Relaxed structures: Sc4RhPd2Au

One point defect at a time was put into Sc4RhPd2Au: Rh vacancy; Pd-on-Au antisite. The perfect cell has 32 atoms. Its lattice was held, and the atoms relaxed.

A neutral Rh vacancy in Sc4RhPd2Au (R-3m), 32-atom cell, relaxed in r2SCAN:
{"group": "R-3m", "cell": {"a": 9.319, "c": 22.92}, "sites": [["Au", "3b", 0, 0, 0.5], ["Au", "9d", 0, 0.5, 0.5], ["Pd", "6c", 0, 0, 0.2521], ["Pd", "18h", 0.0049, 0.5025, 0.2509], ["Rh", "9e", 0, 0.5, 0], ["Sc", "6c", 0, 0, 0.1207], ["Sc", "6c", 0, 0, 0.3721], ["Sc", "18h", 0.0002, 0.5001, 0.372], ["Sc", "18h", 0.0016, 0.5008, 0.8785]]}

A neutral Rh vacancy in Sc4RhPd2Au (R-3m), 32-atom cell, relaxed in PBEsol:
{"group": "R-3m", "cell": {"a": 9.246, "c": 22.718}, "sites": [["Au", "3b", 0, 0, 0.5], ["Au", "9d", 0, 0.5, 0.5], ["Pd", "6c", 0, 0, 0.2516], ["Pd", "18h", 0.0055, 0.5027, 0.2503], ["Rh", "9e", 0, 0.5, 0], ["Sc", "6c", 0, 0, 0.1203], ["Sc", "6c", 0, 0, 0.372], ["Sc", "18h", 0.0003, 0.5001, 0.6281], ["Sc", "18h", 0.0018, 0.5009, 0.8785]]}

A neutral Pd-on-Au antisite in Sc4RhPd2Au (R-3m), 32-atom cell, relaxed in r2SCAN:
{"group": "R-3m", "cell": {"a": 9.319, "c": 22.92}, "sites": [["Au", "9e", 0, 0.5, 0], ["Pd", "3a", 0, 0, 0], ["Pd", "6c", 0, 0, 0.2479], ["Pd", "18h", 0.002, 0.501, 0.7517], ["Rh", "3b", 0, 0, 0.5], ["Rh", "9d", 0, 0.5, 0.5], ["Sc", "6c", 0, 0, 0.1269], ["Sc", "6c", 0, 0, 0.3787], ["Sc", "18h", 0.0006, 0.5003, 0.8724], ["Sc", "18h", 0.0033, 0.5016, 0.622]]}

A neutral Pd-on-Au antisite in Sc4RhPd2Au (R-3m), 32-atom cell, relaxed in PBEsol:
{"group": "R-3m", "cell": {"a": 9.246, "c": 22.718}, "sites": [["Au", "9e", 0, 0.5, 0], ["Pd", "3a", 0, 0, 0], ["Pd", "6c", 0, 0, 0.2482], ["Pd", "18h", 0.0017, 0.5008, 0.7514], ["Rh", "3b", 0, 0, 0.5], ["Rh", "9d", 0, 0.5, 0.5], ["Sc", "6c", 0, 0, 0.1269], ["Sc", "6c", 0, 0, 0.3786], ["Sc", "18h", 0.0007, 0.5003, 0.8724], ["Sc", "18h", 0.0034, 0.5017, 0.622]]}
